Magnetic moments of Ba6Cr2W3O18 (R-3m)

The starting structure is that of Ba6Lu2W3O18 (R-3m), with Lu replaced by Cr.

VASP relaxed the atoms and the lattice in PBE+U, with PBE PAW potentials (O, Cr_pv, Ba_sv_GW, W_sv), a 520 eV cutoff, Gaussian smearing of 0.05 eV, U = 3.7 eV on Cr d, U = 6.2 eV on W d and 5×5×5 k-points along the computed cell's own vectors. r2SCAN was run once at that geometry, with no U, from the same starting spins. Its potential for Cr has the 3p shell in the core. The spins are collinear and spin–orbit coupling is left out, so no moment has an orbital part. An atom's moment is the part within a sphere round it, so the atoms' moments needn't add up to the cell's. In a test, such moments on V to Ni lay typically 0.2 to 0.4 μB from measured ordered moments. In a test, a search of spin orders like the one below ended with antiparallel spins for three in four known antiferromagnets, and with parallel ones for seven in eight ferromagnets.

Computing times, on virtual CPUs of a shared server
Method | k-points | Work | Runs | Total CPU time
PBE+U (VASP) | 5×5×5 | 1 cell of 29 atoms, relaxed | 5 | 4.8 h
r2SCAN (VASP) | 5×5×5 | 1 cell of 29 atoms, fixed geometry | 1 | 2.1 h
A total includes any relaxation, mostly from another method's geometry, and further runs for band edges, spin states, other properties or references, whose cells and meshes can differ.

The PBE+U formation energy is against the pure elements, each relaxed by the same method but with no U on Cr or W. It includes the fitted corrections of Wang et al. (2021) that the Materials Project uses: −0.687 eV for each O, −1.999 eV for each Cr and −4.438 eV for each W. In a test on known compounds, such values lay typically 0.05 eV per atom from measured enthalpies, and over 0.18 in one case of ten. It doesn't show whether the crystal is stable against other compounds.

The crystal is trigonal (R-3m). Its 29-atom cell in fractional coordinates:
a, b, c = 5.761, 5.761, 14.524 Å; α, β, γ = 101.44°, 101.44°, 60°
O 0.8649 0.8649 0.0794
O 0.8649 0.3496 0.0794
O 0.3496 0.8649 0.0794
O 0.6504 0.1351 0.9206
O 0.1351 0.1351 0.9206
O 0.1351 0.6504 0.9206
O 0.4214 0.4214 0.7545
O 0.4214 0.9117 0.7545
O 0.9117 0.4214 0.7545
O 0.0883 0.5786 0.2455
O 0.5786 0.5786 0.2455
O 0.6921 0.2109 0.5952
O 0.6921 0.6921 0.5952
O 0.2109 0.6921 0.5952
O 0.7891 0.3079 0.4048
O 0.3079 0.7891 0.4048
O 0.3079 0.3079 0.4048
O 0.5786 0.0883 0.2455
Cr 0.2769 0.2769 0.8306
Cr 0.7231 0.7231 0.1694
Ba 0.3624 0.3624 0.0873
Ba 0.6376 0.6376 0.9127
Ba 0.1882 0.1882 0.5646
Ba 0.8118 0.8118 0.4354
Ba 0.0854 0.0854 0.2562
Ba 0.9146 0.9146 0.7438
W 0.4455 0.4455 0.3366
W 0.5545 0.5545 0.6634
W 0 0 0

Spin moments in μB, in the same order of atoms:
PBE+U: 0.01 0.01 0.01 −0.01 −0.01 −0.01 0.00 0.00 0.00 0.00 0.00 0.00 0.00 0.00 0.00 0.00 0.00 0.00 2.89 −2.89 0.00 0.00 0.00 0.00 0.00 0.00 0.00 0.00 0.00
r2SCAN: 0.00 0.00 0.00 0.00 0.00 0.00 0.01 0.01 0.01 −0.01 −0.01 0.00 0.00 0.00 0.00 0.00 0.00 −0.01 2.80 −2.80 0.00 0.00 0.00 0.00 0.00 0.00 0.00 0.00 0.00

Net spin moment of the 29-atom cell: PBE+U gives 0.00 μB, r2SCAN gives 0.00 μB
Formation energy: PBE+U gives −2.825 eV/atom
Volume: PBE+U gives 14.01 Å³ per atom

In PBE+U the state given has antiparallel spins that cancel, and a gap at the computed k-points. Its spins started with sizes of 4 μB on Cr. The crystal was first relaxed from a start with parallel spins, and one other pattern of signs was then tried at that geometry. That lay 3 meV per atom of Cr below the first state, so it was relaxed in its turn and is the one given. The first had parallel spins, with a net moment of 6.00 μB for this cell. So small a difference leaves the true order open. The relaxation kept the symmetry of the atoms and their starting spins. Any distortions of under 0.02 Å were then averaged out.